Relaxed structures: Fe2Co

Hydrostatic pressure was applied to Fe2Co. The atoms and the lattice relaxed at each pressure.

Fe2Co (I4/mmm), spin-polarized, relaxed in AM05 (VASP):
{"group": "I4/mmm", "cell": {"a": 2.793, "c": 8.455}, "sites": [["Co", "2a", 0, 0, 0], ["Fe", "4e", 0, 0, 0.3345]]}

Fe2Co (I4/mmm), spin-polarized, relaxed in r2SCAN+rVV10 (our DFT code):
{"group": "I4/mmm", "cell": {"a": 2.822, "c": 8.586}, "sites": [["Co", "2a", 0, 0, 0], ["Fe", "4e", 0, 0, 0.3366]]}

Fe2Co (I4/mmm), spin-polarized, relaxed in HSE06 (our DFT code):
{"group": "I4/mmm", "cell": {"a": 2.862, "c": 8.769}, "sites": [["Co", "2a", 0, 0, 0], ["Fe", "4e", 0, 0, 0.339]]}

Fe2Co (I4/mmm), spin-polarized, relaxed in HISS (our DFT code):
{"group": "I4/mmm", "cell": {"a": 2.854, "c": 8.848}, "sites": [["Co", "2a", 0, 0, 0], ["Fe", "4e", 0, 0, 0.3395]]}

Fe2Co (I4/mmm), at 4 GPa, spin-polarized, relaxed in r2SCAN (our DFT code):
{"group": "I4/mmm", "cell": {"a": 2.814, "c": 8.556}, "sites": [["Co", "2a", 0, 0, 0], ["Fe", "4e", 0, 0, 0.3365]]}

Fe2Co (I4/mmm), at 4 GPa, spin-polarized, relaxed in PBEsol (our DFT code):
{"group": "I4/mmm", "cell": {"a": 2.782, "c": 8.417}, "sites": [["Co", "2a", 0, 0, 0], ["Fe", "4e", 0, 0, 0.3344]]}

Fe2Co (I4/mmm), at 4 GPa, spin-polarized, relaxed in AM05 (VASP):
{"group": "I4/mmm", "cell": {"a": 2.777, "c": 8.399}, "sites": [["Co", "2a", 0, 0, 0], ["Fe", "4e", 0, 0, 0.3344]]}

Fe2Co (I4/mmm), at 4 GPa, spin-polarized, relaxed in r2SCAN+rVV10 (our DFT code):
{"group": "I4/mmm", "cell": {"a": 2.805, "c": 8.527}, "sites": [["Co", "2a", 0, 0, 0], ["Fe", "4e", 0, 0, 0.3364]]}

Fe2Co (I4/mmm), at 4 GPa, spin-polarized, relaxed in HSE06 (our DFT code):
{"group": "I4/mmm", "cell": {"a": 2.842, "c": 8.688}, "sites": [["Co", "2a", 0, 0, 0], ["Fe", "4e", 0, 0, 0.3387]]}

Fe2Co (I4/mmm), at 8 GPa, spin-polarized, relaxed in r2SCAN (our DFT code):
{"group": "I4/mmm", "cell": {"a": 2.798, "c": 8.499}, "sites": [["Co", "2a", 0, 0, 0], ["Fe", "4e", 0, 0, 0.3363]]}

Fe2Co (I4/mmm), at 8 GPa, spin-polarized, relaxed in PBEsol (our DFT code):
{"group": "I4/mmm", "cell": {"a": 2.767, "c": 8.367}, "sites": [["Co", "2a", 0, 0, 0], ["Fe", "4e", 0, 0, 0.3343]]}

Fe2Co (I4/mmm), at 8 GPa, spin-polarized, relaxed in AM05 (VASP):
{"group": "I4/mmm", "cell": {"a": 2.763, "c": 8.349}, "sites": [["Co", "2a", 0, 0, 0], ["Fe", "4e", 0, 0, 0.3343]]}

Fe2Co (I4/mmm), at 8 GPa, spin-polarized, relaxed in r2SCAN+rVV10 (our DFT code):
{"group": "I4/mmm", "cell": {"a": 2.79, "c": 8.47}, "sites": [["Co", "2a", 0, 0, 0], ["Fe", "4e", 0, 0, 0.3362]]}

Fe2Co (I4/mmm), at 8 GPa, spin-polarized, relaxed in HSE06 (our DFT code):
{"group": "I4/mmm", "cell": {"a": 2.822, "c": 8.623}, "sites": [["Co", "2a", 0, 0, 0], ["Fe", "4e", 0, 0, 0.3384]]}

Fe2Co (I4/mmm), at 12 GPa, spin-polarized, relaxed in r2SCAN (our DFT code):
{"group": "I4/mmm", "cell": {"a": 2.783, "c": 8.444}, "sites": [["Co", "2a", 0, 0, 0], ["Fe", "4e", 0, 0, 0.3361]]}

Fe2Co (I4/mmm), at 12 GPa, spin-polarized, relaxed in PBEsol (our DFT code):
{"group": "I4/mmm", "cell": {"a": 2.754, "c": 8.319}, "sites": [["Co", "2a", 0, 0, 0], ["Fe", "4e", 0, 0, 0.3341]]}

Fe2Co (I4/mmm), at 12 GPa, spin-polarized, relaxed in AM05 (VASP):
{"group": "I4/mmm", "cell": {"a": 2.749, "c": 8.302}, "sites": [["Co", "2a", 0, 0, 0], ["Fe", "4e", 0, 0, 0.3342]]}

Fe2Co (I4/mmm), at 12 GPa, spin-polarized, relaxed in r2SCAN+rVV10 (our DFT code):
{"group": "I4/mmm", "cell": {"a": 2.776, "c": 8.417}, "sites": [["Co", "2a", 0, 0, 0], ["Fe", "4e", 0, 0, 0.336]]}

Fe2Co (I4/mmm), at 12 GPa, spin-polarized, relaxed in HSE06 (our DFT code):
{"group": "I4/mmm", "cell": {"a": 2.804, "c": 8.556}, "sites": [["Co", "2a", 0, 0, 0], ["Fe", "4e", 0, 0, 0.338]]}

Fe2Co (I4/mmm), at 16 GPa, spin-polarized, relaxed in r2SCAN (our DFT code):
{"group": "I4/mmm", "cell": {"a": 2.77, "c": 8.393}, "sites": [["Co", "2a", 0, 0, 0], ["Fe", "4e", 0, 0, 0.336]]}

Fe2Co (I4/mmm), at 16 GPa, spin-polarized, relaxed in PBEsol (our DFT code):
{"group": "I4/mmm", "cell": {"a": 2.741, "c": 8.274}, "sites": [["Co", "2a", 0, 0, 0], ["Fe", "4e", 0, 0, 0.334]]}

Fe2Co (I4/mmm), at 16 GPa, spin-polarized, relaxed in AM05 (VASP):
{"group": "I4/mmm", "cell": {"a": 2.737, "c": 8.257}, "sites": [["Co", "2a", 0, 0, 0], ["Fe", "4e", 0, 0, 0.334]]}

Fe2Co (I4/mmm), at 16 GPa, spin-polarized, relaxed in r2SCAN+rVV10 (our DFT code):
{"group": "I4/mmm", "cell": {"a": 2.763, "c": 8.365}, "sites": [["Co", "2a", 0, 0, 0], ["Fe", "4e", 0, 0, 0.3359]]}

Fe2Co (I4/mmm), at 16 GPa, spin-polarized, relaxed in HSE06 (our DFT code):
{"group": "I4/mmm", "cell": {"a": 2.788, "c": 8.501}, "sites": [["Co", "2a", 0, 0, 0], ["Fe", "4e", 0, 0, 0.3377]]}

Fe2Co (I4/mmm), at 16 GPa, spin-polarized, relaxed in HISS (our DFT code):
{"group": "I4/mmm", "cell": {"a": 2.787, "c": 8.535}, "sites": [["Co", "2a", 0, 0, 0], ["Fe", "4e", 0, 0, 0.3383]]}
